Relaxed structures: Ti5In4

Films of Ti5In4 with (110) faces were cut to different thicknesses. Each has the bulk's composition, and bare surfaces. The in-plane lattice was held at the bulk's, and all atoms relaxed.

The (110) surface of Ti5In4 (I4/mmm), 7.1 Å film, relaxed in r2SCAN:
9
Lattice="7.3961 0.0116 0 -0.7337 3.2 0 0 0 17.8908" pbc="T T F"
In 0 0 6.237
Ti 4.632 1.062 6.606
Ti 2.03 2.15 6.606
In 2.318 0.531 8.945
Ti -0.367 1.6 8.945
In 4.345 2.68 8.945
Ti 4.632 1.062 11.285
Ti 2.03 2.15 11.285
In 0 0 11.654

The (110) surface of Ti5In4 (I4/mmm), 7.1 Å film, relaxed in PBEsol:
9
Lattice="7.3216 0 0 -0.7313 3.1896 0 0 0 17.8908" pbc="T T F"
In 0 0 6.281
Ti 4.58 1.05 6.626
Ti 2.01 2.139 6.626
In 2.291 0.525 8.945
Ti -0.366 1.595 8.945
In 4.299 2.664 8.945
Ti 4.58 1.05 11.265
Ti 2.01 2.139 11.265
In 0 0 11.61

The (110) surface of Ti5In4 (I4/mmm), 14.3 Å film, relaxed in r2SCAN:
18
Lattice="7.3961 0.0116 0 -0.7337 3.2 0 0 0 25.0272" pbc="T T F"
In 0 0 6.012
Ti 4.657 1.068 6.636
Ti 2.005 2.144 6.636
Ti -0.367 1.6 8.645
In 2.323 0.533 8.996
In 4.339 2.679 8.996
In 0 0 11.228
Ti 4.614 1.058 11.407
Ti 2.049 2.154 11.407
Ti 2.416 0.554 13.62
Ti 4.247 2.658 13.62
In -0.367 1.6 13.799
In 4.706 1.079 16.031
In 1.956 2.133 16.031
Ti 0 0 16.382
Ti 2.372 0.544 18.391
Ti 4.29 2.668 18.391
In -0.367 1.6 19.015

The (110) surface of Ti5In4 (I4/mmm), 14.3 Å film, relaxed in PBEsol:
18
Lattice="7.3216 0 0 -0.7313 3.1896 0 0 0 25.0272" pbc="T T F"
In 0 0 6.053
Ti 4.605 1.056 6.713
Ti 1.985 2.134 6.713
Ti -0.366 1.595 8.647
In 2.293 0.526 9.053
In 4.297 2.664 9.053
In 0 0 11.227
Ti 4.552 1.044 11.435
Ti 2.038 2.146 11.435
Ti 2.404 0.551 13.592
Ti 4.187 2.639 13.592
In -0.366 1.595 13.8
In 4.663 1.069 15.974
In 1.927 2.121 15.974
Ti 0 0 16.381
Ti 2.351 0.539 18.314
Ti 4.24 2.651 18.314
In -0.366 1.595 18.974

The (110) surface of Ti5In4 (I4/mmm), 21.4 Å film, relaxed in r2SCAN:
27
Lattice="7.3961 0.0116 0 -0.7337 3.2 0 0 0 32.1637" pbc="T T F"
In 0 0 5.927
Ti 4.662 1.069 6.614
Ti 2 2.143 6.614
Ti -0.367 1.6 8.538
In 2.322 0.532 8.98
In 4.34 2.679 8.98
In 0 0 11.082
Ti 4.604 1.056 11.409
Ti 2.059 2.156 11.409
Ti 2.395 0.549 13.648
In -0.367 1.6 13.594
Ti 4.267 2.662 13.648
Ti 0 0 16.082
In 4.692 1.076 16.082
In 1.97 2.136 16.082
Ti 2.395 0.549 18.516
Ti 4.267 2.662 18.516
In -0.367 1.6 18.57
Ti 4.604 1.056 20.754
Ti 2.059 2.156 20.754
In 0 0 21.082
In 2.322 0.532 23.184
In 4.34 2.679 23.184
Ti -0.367 1.6 23.626
Ti 4.662 1.069 25.55
Ti 2 2.143 25.55
In 0 0 26.236

The (110) surface of Ti5In4 (I4/mmm), 21.4 Å film, relaxed in PBEsol:
27
Lattice="7.3216 0 0 -0.7313 3.1896 0 0 0 32.1637" pbc="T T F"
In 0 0 6.014
Ti 4.608 1.057 6.727
Ti 1.982 2.133 6.727
Ti -0.366 1.595 8.588
In 2.293 0.526 9.073
In 4.297 2.664 9.073
In 0 0 11.124
Ti 4.546 1.042 11.475
Ti 2.044 2.147 11.475
In -0.366 1.595 13.621
Ti 2.378 0.545 13.669
Ti 4.212 2.644 13.669
Ti 0 0 16.082
In 4.645 1.065 16.082
In 1.945 2.125 16.082
Ti 2.378 0.545 18.495
In -0.366 1.595 18.543
Ti 4.212 2.644 18.495
Ti 4.546 1.042 20.688
Ti 2.044 2.147 20.688
In 0 0 21.039
In 2.293 0.526 23.091
In 4.297 2.664 23.091
Ti -0.366 1.595 23.575
Ti 4.608 1.057 25.437
Ti 1.982 2.133 25.437
In 0 0 26.15
